Orthorhombic Gd3Ru8C6 from first principles

The starting structure is that of La3Ru8B6 (Fmmm), with La replaced by Gd, and B replaced by C.

Method
VASP relaxed the atoms and the lattice in PBE+U, with PBE PAW potentials (C, Ru_pv, Gd), a 520 eV cutoff, Gaussian smearing of 0.1 eV, U = 6 eV on Gd f and 6×6×6 k-points along the computed cell's own vectors. The spins are collinear and spin–orbit coupling is left out, so no moment has an orbital part. An atom's moment is the part within a sphere round it, so the atoms' moments needn't add up to the cell's. In a test, a search of spin orders like the one below ended with antiparallel spins for three in four known antiferromagnets, and with parallel ones for seven in eight ferromagnets.

Computing times, on virtual CPUs of a shared server
Method | k-points | Work | Runs | Total CPU time
PBE+U (VASP) | 6×6×6 | 1 cell of 17 atoms, relaxed | 5 | 23 h
A total includes any relaxation, mostly from another method's geometry, and further runs for band edges, spin states, other properties or references, whose cells and meshes can differ.

The PBE+U formation energy is against the pure elements, each relaxed by the same method, and has no fitted corrections. In a test on known compounds, such values lay typically 0.05 eV per atom from measured enthalpies, and over 0.18 in one case of ten. It doesn't show whether the crystal is stable against other compounds.

Results
Property | Method and value
Net spin moment of the 17-atom cell | PBE+U gives 21.30 μB
Formation energy | PBE+U gives −0.038 eV/atom
Volume | PBE+U gives 13.07 Å³ per atom

In PBE+U the state given has parallel spins, and no gap or one of under 0.1 eV. Its spins started with sizes of 7 μB on Gd. The crystal was first relaxed from a start with parallel spins, and two other patterns of signs were then tried at that geometry. The first state is the one given. The nearest other had antiparallel spins that don't cancel, with a net moment of 7.24 μB for this cell, and lay 7 meV per atom of Gd above it. So small a difference leaves the true order open. The relaxation kept the symmetry of the atoms and their starting spins. Any distortions of under 0.02 Å were then averaged out.

Structure
The crystal is orthorhombic (Fmmm). Its 17-atom cell in fractional coordinates:
a, b, c = 5.46, 5.586, 8.785 Å; α, β, γ = 81.27°, 108.1°, 119.26°
C 0.3311 0.6622 0
C 0.6689 0.3378 0
C 0.8335 0.3223 0.3448
C 0.5113 0.6777 0.3448
C 0.1665 0.6777 0.6552
C 0.4887 0.3223 0.6552
Ru 0.0847 0.5 0.1695
Ru 0.5916 0 0.1832
Ru 0.4084 0 0.8168
Ru 0.75 0.5 0.5
Ru 0.25 0.5 0.5
Ru 0.9153 0.5 0.8305
Ru 0.4153 0.5 0.8305
Ru 0.5847 0.5 0.1695
Gd 0 0 0
Gd 0.185 0 0.37
Gd 0.815 0 0.63

Spin moments in μB, in the same order of atoms:
PBE+U: −0.01 −0.01 −0.01 −0.01 −0.01 −0.01 −0.06 −0.06 −0.06 −0.02 −0.02 −0.06 −0.06 −0.06 6.92 6.94 6.94